Ge2SnS2Te (I4/mmm)

This crystal was built from Pb2SnS2Te (I4/mmm; itself made from PbS by substitution) by replacing Pb by Ge.

The geometry is from r2SCAN (VASP, 500 eV cutoff) under symmetry constraints. Values from PBEsol (VASP) and the machine-learned potential PET-MAD-S 1.6 follow a separate relaxation.

Computing times, on virtual CPUs of a shared AMD EPYC server
Method | k-points | One run
r2SCAN (VASP) | 9×9×9 | 3.5 min on 4 CPUs
PBEsol (VASP) | 9×9×9 | 2.9 min on 2 CPUs
rMS-RPBEl (VASP) | 9×9×9 | 4.1 min on 4 CPUs
HSE06 (VASP) | 8×8×8 | 59 min on 16 CPUs
PET-MAD-S 1.6 | n/a | under 1 s on 1 CPU
One run is the wall time to compute the 6-atom cell from scratch, at fixed geometry with those k-points, plus any analysis of its bands, orbitals and charges, which differs between methods. HSE06 (VASP) takes its exact exchange from every second k-point along each axis.

A machine-learned potential finds that this structure, once disturbed, distorts and gains at least 100 meV per atom. The formation energy's elemental references include the S8 molecule.

The crystal is tetragonal (I4/mmm). Its primitive cell in extended XYZ format, in Å:
6
Lattice="0 -4.1526 0 -4.1526 0 0 2.0763 -2.0763 -8.6447" pbc="T T T"
S 0 -4.153 -3.036
S -2.076 -2.076 -5.608
Sn 0 0 0
Te -2.076 -2.076 0
Ge -2.076 -2.076 -3.16
Ge 0 -4.153 -5.484

Sn has 2 S at 3.04 and 4 Te at 2.94 Å; Ge has 5 S at 2.45 to 2.94 and 1 Te at 3.16 Å.

At 0 K, PET-MAD-S 1.6 finds it unstable, with imaginary vibration at the zone centre (down to 140i cm⁻¹).

Formation energy (eV/atom): r2SCAN gives −0.042, PBEsol gives −0.126, PET-MAD-S 1.6 gives −0.081
Volume per atom (Å³): r2SCAN gives 24.84, PBEsol gives 23.77, PET-MAD-S 1.6 gives 24.92

It has no band gap in r2SCAN.